Relaxed structures: LaYAu4

Films of LaYAu4 were cut with (110) or (101) faces. Each has the bulk's composition, and bare surfaces. The in-plane lattice was held at the bulk's, and all atoms relaxed.

LaYAu4 (P4/mmm), relaxed in PBEsol:
{"group": "P4/mmm", "cell": {"a": 3.746, "c": 9.193}, "sites": [["Au", "2g", 0, 0, 0.3401], ["Au", "2h", 0.5, 0.5, 0.1791], ["La", "1a", 0, 0, 0], ["Y", "1d", 0.5, 0.5, 0.5]]}

LaYAu4 (P4/mmm), relaxed in r2SCAN+rVV10:
{"group": "P4/mmm", "cell": {"a": 3.774, "c": 9.245}, "sites": [["Au", "2g", 0, 0, 0.3411], ["Au", "2h", 0.5, 0.5, 0.1788], ["La", "1a", 0, 0, 0], ["Y", "1d", 0.5, 0.5, 0.5]]}

The (110) surface of LaYAu4 (P4/mmm), 10.6 Å film, relaxed in r2SCAN:
24
Lattice="9.2625 0 0 0 5.3835 0 0 0 20.9545" pbc="T T F"
La 0 2.692 6.226
Au 1.61 0 6.523
Y 4.631 0 6.535
Au 7.652 0 6.523
Au 3.17 2.692 6.574
Au 6.092 2.692 6.574
Au 1.567 2.692 9.037
Au 7.695 2.692 9.037
La 0 0 9.151
Au 3.16 0 9.169
Au 6.102 0 9.169
Y 4.631 2.692 9.164
Y 4.631 0 11.79
La 0 2.692 11.803
Au 3.16 2.692 11.785
Au 6.102 2.692 11.785
Au 1.567 0 11.917
Au 7.695 0 11.917
Au 3.17 0 14.381
Au 6.092 0 14.381
Au 1.61 2.692 14.432
Y 4.631 2.692 14.42
Au 7.652 2.692 14.432
La 0 0 14.729

The (110) surface of LaYAu4 (P4/mmm), 10.6 Å film, relaxed in PBEsol:
24
Lattice="9.1931 0 0 0 5.2982 0 0 0 20.9545" pbc="T T F"
La 0 2.649 6.263
Au 1.6 0 6.62
Y 4.597 0 6.565
Au 7.593 0 6.62
Au 3.139 2.649 6.621
Au 6.054 2.649 6.621
Au 1.56 2.649 9.04
Au 7.633 2.649 9.04
La 0 0 9.191
Au 3.128 0 9.191
Au 6.065 0 9.191
Y 4.597 2.649 9.175
Y 4.597 0 11.779
La 0 2.649 11.764
Au 3.128 2.649 11.763
Au 6.065 2.649 11.763
Au 1.56 0 11.914
Au 7.633 0 11.914
Au 3.139 0 14.334
Au 6.054 0 14.334
Au 1.6 2.649 14.335
Au 7.593 2.649 14.335
Y 4.597 2.649 14.389
La 0 0 14.691

The (110) surface of LaYAu4 (P4/mmm), 10.6 Å film, relaxed in r2SCAN+rVV10:
24
Lattice="9.2456 0 0 0 5.337 0 0 0 20.9545" pbc="T T F"
La 0 2.668 6.234
Y 4.623 0 6.539
Au 1.614 0 6.567
Au 7.631 0 6.567
Au 3.16 2.668 6.598
Au 6.086 2.668 6.598
Au 1.572 2.668 9.044
Au 7.674 2.668 9.044
La 0 0 9.17
Au 3.151 0 9.178
Au 6.095 0 9.178
Y 4.623 2.668 9.172
Y 4.623 0 11.782
La 0 2.668 11.784
Au 3.151 2.668 11.777
Au 6.095 2.668 11.777
Au 1.572 0 11.911
Au 7.674 0 11.911
Au 3.16 0 14.356
Au 6.086 0 14.356
Au 1.614 2.668 14.387
Y 4.623 2.668 14.415
Au 7.631 2.668 14.387
La 0 0 14.721

The (101) surface of LaYAu4 (P4/mmm), 10.4 Å film, relaxed in r2SCAN:
18
Lattice="10.0142 0 0 0 3.8067 0 0 0 22.3008" pbc="T T F"
Au 0.818 1.903 6.638
Au 5.513 0 6.706
La 8.688 0 7.516
Y 3.632 1.903 7.782
Au 6.47 1.903 8.744
Au 1.524 0 8.861
Au 9.369 1.903 9.938
Au 4.22 0 10.085
La 7.147 0 11.15
Y 2.14 1.903 11.15
Au 0.06 0 12.216
Au 4.925 1.903 12.363
Au 2.756 0 13.44
Au 7.824 1.903 13.557
Y 0.648 1.903 14.519
La 5.606 0 14.785
Au 8.781 0 15.595
Au 3.462 1.903 15.663

The (101) surface of LaYAu4 (P4/mmm), 10.4 Å film, relaxed in PBEsol:
18
Lattice="9.9272 0 0 0 3.7464 0 0 0 22.3008" pbc="T T F"
Au 5.5 0 6.783
Au 0.807 1.873 6.768
La 8.559 0 7.548
Y 3.579 1.873 7.801
Au 6.382 1.873 8.805
Au 1.483 0 8.897
Au 9.286 1.873 9.943
Au 4.198 0 10.078
La 7.085 0 11.15
Y 2.121 1.873 11.15
Au 0.044 0 12.223
Au 4.884 1.873 12.358
Au 2.76 0 13.404
Au 7.788 1.873 13.495
Y 0.663 1.873 14.5
La 5.611 0 14.752
Au 8.67 0 15.518
Au 3.435 1.873 15.533

The (101) surface of LaYAu4 (P4/mmm), 10.4 Å film, relaxed in r2SCAN+rVV10:
18
Lattice="9.9862 0 0 0 3.7738 0 0 0 22.3008" pbc="T T F"
Au 5.506 0 6.727
Au 0.816 1.887 6.684
La 8.637 0 7.526
Y 3.608 1.887 7.786
Au 6.429 1.887 8.771
Au 1.504 0 8.878
Au 9.343 1.887 9.941
Au 4.213 0 10.082
La 7.127 0 11.15
Y 2.134 1.887 11.15
Au 0.055 0 12.219
Au 4.911 1.887 12.36
Au 2.764 0 13.423
Au 7.825 1.887 13.53
Y 0.66 1.887 14.515
La 5.617 0 14.775
Au 8.748 0 15.573
Au 3.452 1.887 15.617
